Computed properties of HfTa3Zr4 (Cmmm)

This crystal was built from HfTa3Nb4 (P4/mmm) by rearranging the Hf and Ta atoms into a pattern of space group Cmmm, then replacing Nb by Zr.

Method
Structure relaxed by r2SCAN in the program VASP. Also run on that structure: the hybrid HSE06 (VASP). Relaxed separately: PBEsol (VASP) and the machine-learned potential MACE-MPA-0.

Computing times, on virtual CPUs of a shared Intel Xeon server
Method | k-points | One run
r2SCAN (VASP) | 6×6×11 | not given
r2SCAN (GPAW) | 6×6×11 | 8.3 min on 8 CPUs
PBEsol (VASP) | 6×6×11 | not given
MS-PBEl (VASP) | 6×6×11 | not given
SCAN (VASP) | 6×6×11 | not given
HSE06 (VASP) | 6×6×10 | not given
MACE-MPA-0 | n/a | under 1 s on 1 CPU
One run is the wall time to compute the 8-atom cell from scratch, at fixed geometry with those k-points, plus any analysis of its bands, orbitals and charges, which differs between methods. HSE06 (VASP) takes its exact exchange from every second k-point along each axis.

A machine-learned potential finds that this structure, once disturbed, distorts and gains at least 20 meV per atom. HSE06 tends to make a metal's bands too wide and its moments too large, so a GGA is often nearer to measurement. The density of states is a broadened average over interpolated bands, and can be 20% or more from the value at the Fermi level itself.

Structure
The crystal is orthorhombic (Cmmm). Its primitive cell in extended XYZ format, in Å:
8
Lattice="-2.5011 2.5011 6.9259 -2.5011 2.5011 -6.9259 -2.4184 -2.4184 0" pbc="T T T"
Zr -2.56 0.142 1.862
Zr -4.86 2.442 1.862
Zr -4.86 2.442 -1.766
Zr -2.56 0.142 -1.766
Hf -2.501 2.501 -6.878
Ta -2.501 2.501 0.048
Ta -2.501 2.501 -3.67
Ta -2.501 2.501 3.766

Properties
Property | Method and value
Formation energy (eV/atom) | r2SCAN gives 0.191, PBEsol gives 0.157, MACE-MPA-0 gives 0.163
Volume per atom (Å³) | r2SCAN gives 20.95, PBEsol gives 20.16, MACE-MPA-0 gives 21.14
Bulk modulus (GPa) | MACE-MPA-0 gives 93
Density of states at E_F (states/eV per atom) | r2SCAN gives 1.42, HSE06 gives 1.09, PBEsol gives 1.53

It has no band gap in r2SCAN, and the states at the Fermi level are mainly Ta d and Zr d. It has none in HSE06 either.

Stability
At 0 K, MACE-MPA-0 finds it unstable, with imaginary vibration at the zone centre (down to 40i cm⁻¹). In r2SCAN it is unstable against its elements.